Crystal record: Y2V2Rh3Al7 (Cmcm)

The starting structure is that of Ca2Pt3Al9 (Cmcm), with the Al on one of its sites replaced by V, Ca replaced by Y, and Pt replaced by Rh.

Method
VASP relaxed the atoms and the lattice in PBE, with PBE PAW potentials (Al, V_pv, Y_sv, Rh_pv), a 520 eV cutoff, Gaussian smearing of 0.1 eV and 4×4×3 k-points along the computed cell's own vectors. The spins are collinear and spin–orbit coupling is left out, so no moment has an orbital part. An atom's moment is the part within a sphere round it, so the atoms' moments needn't add up to the cell's. In a test, such moments on V to Ni lay typically 0.2 to 0.4 μB from measured ordered moments. In a test, a search of spin orders like the one below ended with antiparallel spins for three in four known antiferromagnets, and with parallel ones for seven in eight ferromagnets.

Computing times, on virtual CPUs of a shared server
Method | k-points | Work | Runs | Total CPU time
PBE (VASP) | 4×4×3 | 1 cell of 28 atoms, relaxed | 4 | 6.5 h
A total includes any relaxation, mostly from another method's geometry, and further runs for band edges, spin states, other properties or references, whose cells and meshes can differ.

The PBE formation energy is against the pure elements, each relaxed by the same method, and has no fitted corrections. In a test on known compounds, such values lay typically 0.05 eV per atom from measured enthalpies, and over 0.18 in one case of ten. It doesn't show whether the crystal is stable against other compounds.

Structure
The crystal is orthorhombic (Cmcm). Its 28-atom cell in POSCAR format:
Y2V2Rh3Al7
1.0
6.6852 -3.874 0
6.6852 3.874 0
0 0 9.0422
Al V Y Rh
14 4 4 6
Direct
0.994 0.3421 0.0803
0.006 0.6579 0.5803
0.3421 0.994 0.9197
0.6579 0.006 0.4197
0.006 0.6579 0.9197
0.994 0.3421 0.4197
0.6579 0.006 0.0803
0.3421 0.994 0.5803
0.64 0.5589 0.25
0.36 0.4411 0.75
0.5589 0.64 0.75
0.4411 0.36 0.25
0.8587 0.1413 0.25
0.1413 0.8587 0.75
0.6553 0.3447 0.5168
0.3447 0.6553 0.0168
0.3447 0.6553 0.4832
0.6553 0.3447 0.9832
0.0086 0.6831 0.25
0.9914 0.3169 0.75
0.6831 0.0086 0.75
0.3169 0.9914 0.25
0.3204 0.3204 0
0.6796 0.6796 0.5
0.6796 0.6796 0
0.3204 0.3204 0.5
0 0 0
0 0 0.5

Spin moments in μB, in the same order of atoms:
PBE: 0.00 0.00 0.00 0.00 0.00 0.00 0.00 0.00 −0.02 −0.02 −0.02 −0.02 −0.01 −0.01 1.09 1.09 1.09 1.09 0.01 0.01 0.01 0.01 0.09 0.09 0.09 0.09 0.03 0.03

Results
Net spin moment of the 28-atom cell: PBE gives 5.30 μB
Formation energy: PBE gives −0.629 eV/atom
Volume: PBE gives 16.73 Å³ per atom

In PBE the state given has parallel spins, and no gap or one of under 0.1 eV. Its spins started with sizes of 2.5 μB on V. The crystal was first relaxed from a start with parallel spins, and two other patterns of signs were then tried at that geometry. The first state is the one given. The nearest other had antiparallel spins that cancel, and lay within 1 meV per atom of V of it, above or below. So small a difference leaves the true order open. The relaxation kept the symmetry of the atoms and their starting spins. Any distortions of under 0.02 Å were then averaged out.